Relaxed structures: Ta2GaC

The amount of Zn in Ta2GaC was varied, by putting it in place of one Ga atom in cells of 28 and 16 atoms. In each cell the atoms and the lattice relaxed.

Ta2GaC (R3m), relaxed in optPBE-vdW (VASP):
{"group": "R3m", "cell": {"a": 3.115, "c": 20.693}, "sites": [["C", "3a", 0, 0, 0.3929], ["Ga", "3a", 0, 0, 0.5606], ["Ta", "3a", 0, 0, 0.7872], ["Ta", "3a", 0, 0, 0.9989]]}

Zn substituting for Ga in Ta2GaC (R3m), 14.3% Zn, relaxed in r2SCAN (VASP):
{"group": "R3", "cell": {"a": 8.167, "c": 20.637}, "sites": [["C", "3a", 0, 0, 0.1791], ["C", "9b", 0.0475, 0.8092, 0.8449], ["C", "9b", 0.1432, 0.4288, 0.1788], ["Ga", "9b", 0.0535, 0.8095, 0.6774], ["Ga", "9b", 0.1393, 0.4231, 0.0108], ["Ta", "3a", 0, 0, 0.5728], ["Ta", "3a", 0, 0, 0.7836], ["Ta", "9b", 0.0472, 0.809, 0.2394], ["Ta", "9b", 0.0475, 0.8098, 0.4508], ["Ta", "9b", 0.1431, 0.4291, 0.7848], ["Ta", "9b", 0.1433, 0.429, 0.5718], ["Zn", "3a", 0, 0, 0.0111]]}

Zn substituting for Ga in Ta2GaC (R3m), 14.3% Zn, relaxed in PBEsol (GPAW):
{"group": "R3", "cell": {"a": 8.134, "c": 20.553}, "sites": [["C", "3a", 0, 0, 0.1789], ["C", "9b", 0.0475, 0.8093, 0.8449], ["C", "9b", 0.1431, 0.4287, 0.1786], ["Ga", "9b", 0.0528, 0.8097, 0.6776], ["Ga", "9b", 0.1402, 0.4238, 0.0109], ["Ta", "3a", 0, 0, 0.5724], ["Ta", "3a", 0, 0, 0.7841], ["Ta", "9b", 0.0473, 0.8091, 0.239], ["Ta", "9b", 0.0476, 0.8099, 0.4511], ["Ta", "9b", 0.1431, 0.4291, 0.785], ["Ta", "9b", 0.1433, 0.4291, 0.5717], ["Zn", "3a", 0, 0, 0.0111]]}

Zn substituting for Ga in Ta2GaC (R3m), 14.3% Zn, relaxed in optPBE-vdW (VASP):
{"group": "R3", "cell": {"a": 8.23, "c": 20.772}, "sites": [["C", "3a", 0, 0, 0.821], ["C", "9b", 0.0477, 0.2379, 0.488], ["C", "9b", 0.1426, 0.7142, 0.8217], ["Ga", "9b", 0.0494, 0.2429, 0.6559], ["Ga", "9b", 0.1433, 0.7198, 0.9892], ["Ta", "3a", 0, 0, 0.2161], ["Ta", "3a", 0, 0, 0.4275], ["Ta", "9b", 0.0473, 0.2377, 0.8818], ["Ta", "9b", 0.0476, 0.2377, 0.0949], ["Ta", "9b", 0.1423, 0.7138, 0.4274], ["Ta", "9b", 0.1431, 0.7142, 0.2157], ["Zn", "3a", 0, 0, 0.9889]]}

Zn substituting for Ga in Ta2GaC (R3m), 25% Zn, relaxed in r2SCAN (VASP):
{"group": "R3m", "cell": {"a": 6.168, "c": 20.67}, "sites": [["C", "3a", 0, 0, 0.6074], ["C", "9b", 0.0006, 0.5003, 0.6071], ["Ga", "9b", 0.0041, 0.502, 0.4393], ["Ta", "3a", 0, 0, 0.0015], ["Ta", "3a", 0, 0, 0.2127], ["Ta", "9b", 0.0001, 0.5001, 0.213], ["Ta", "9b", 0.0008, 0.5004, 0.0007], ["Zn", "3a", 0, 0, 0.4397]]}

Zn substituting for Ga in Ta2GaC (R3m), 25% Zn, relaxed in PBEsol (GPAW):
{"group": "R3m", "cell": {"a": 6.145, "c": 20.569}, "sites": [["C", "3a", 0, 0, 0.3928], ["C", "9b", 0.167, 0.3339, 0.7263], ["Ga", "9b", 0.1681, 0.3362, 0.8939], ["Ta", "3a", 0, 0, 0.7869], ["Ta", "3a", 0, 0, 0.999], ["Ta", "9b", 0.1668, 0.3336, 0.1201], ["Ta", "9b", 0.1671, 0.3341, 0.3328], ["Zn", "3a", 0, 0, 0.5603]]}

Zn substituting for Ga in Ta2GaC (R3m), 25% Zn, relaxed in optPBE-vdW (VASP):
{"group": "R3m", "cell": {"a": 6.218, "c": 20.794}, "sites": [["C", "3a", 0, 0, 0.6073], ["C", "9b", 0.0006, 0.5003, 0.6071], ["Ga", "9b", 0.0037, 0.5019, 0.4394], ["Ta", "3a", 0, 0, 0.0013], ["Ta", "3a", 0, 0, 0.2128], ["Ta", "9b", 0.0001, 0.5, 0.2132], ["Ta", "9b", 0.0008, 0.5004, 0.0006], ["Zn", "3a", 0, 0, 0.4397]]}
